Crystal record: MoReSe4 (Pmmn)

The starting structure is that of MoSe2 (P6_3/mmc), with 1/2 of the Mo replaced by Re in one ordered arrangement.

Our DFT code relaxed the cell in r2SCAN+D3(BJ), with our DFT code's soft PAW datasets, plane waves to 500 eV, Gaussian smearing of 0.1 eV. That geometry also served for the hybrid HSE06+D3(BJ) (our DFT code) and the hybrid HISS (our DFT code). A copy was also relaxed with rVV10 (our DFT code).

Computing times, on virtual CPUs of a shared AMD EPYC server
Method | k-points | One run
r2SCAN+D3(BJ) (our DFT code) | 9×2×5 | 96 s on 1 CPU
r2SCAN+D3(BJ) (VASP) | 9×2×5 | not given
rVV10 (our DFT code) | 9×2×5 | 63 s on 1 CPU
r2SCAN+SOC (our DFT code) | 9×2×5 | 4.4 min on 2 CPUs
MS-PBEl (VASP) | 9×2×5 | not given
HSE06+D3(BJ) (our DFT code) | 9×2×5 | 1.9 min on 6 CPUs
HISS (our DFT code) | 9×2×5 | 3 min on 6 CPUs
PBEsol+DMFT (w2dynamics) | 10×6×4 | not given
One run is the wall time to compute the 12-atom cell from scratch, at fixed geometry with those k-points, plus any analysis of its bands, orbitals and charges, which differs between methods. DMFT's k-points and times are for primitive cells, which can have fewer atoms, and one run covers its bands and all the iterations of its loop.

HSE06+D3(BJ) tends to make a metal's bands too wide and its moments too large, so a GGA is often nearer to measurement. HISS tends to make a metal's bands too wide and its moments too large, so a GGA is often nearer to measurement. HISS is a doubly range-separated hybrid on PBE, with exact exchange only at middle range. The density of states is a broadened average over interpolated bands, and can be 20% or more from the value at the Fermi level itself.

Property | Method and value
Formation energy (eV/atom) | r2SCAN+D3(BJ) gives −0.462, rVV10 gives −0.325
Volume per atom (Å³) | r2SCAN+D3(BJ) gives 20.32, rVV10 gives 21.18
Bulk modulus (GPa) | rVV10 gives 47
Density of states within 0.4 eV of E_F (states/eV per atom) | r2SCAN+D3(BJ) gives 0.40, HSE06+D3(BJ) gives 0.33, rVV10 gives 0.43, HISS gives 0.32
Shear modulus (GPa) | rVV10 gives 28
Highest phonon at Γ (cm⁻¹) | rVV10 gives 290

It has no band gap in r2SCAN+D3(BJ), and the states at the Fermi level are mainly Re d and Mo d. It has none in HSE06+D3(BJ) or HISS either. Dynamical mean-field theory (PBEsol+DMFT in w2dynamics; U = 3.2 eV and J = 0.53 eV on Mo d; a static U of 3 eV on Se p) describes the paramagnet at 600 K. Such results depend on U and J, and some true Mott insulators stay metals. The paramagnet is a Fermi liquid. It has a mass enhancement of 1.0 and no large unscreened d moment.

At 0 K, rVV10 finds no imaginary vibration at the zone centre.

The crystal is orthorhombic (Pmmn). Its primitive cell in POSCAR format:
MoReSe4
1.0
3.2628 0 0
0 13.0138 0
0 0 5.7422
Se Mo Re
8 2 2
Direct
0 0.6336 0.4137
0.5 0.1336 0.5863
0 0.3664 0.4137
0.5 0.8664 0.5863
0.5 0.621 0.9131
0 0.121 0.0869
0.5 0.379 0.9131
0 0.879 0.0869
0.5 0.5 0.5567
0 0 0.4433
0 0.5 0.1058
0.5 0 0.8942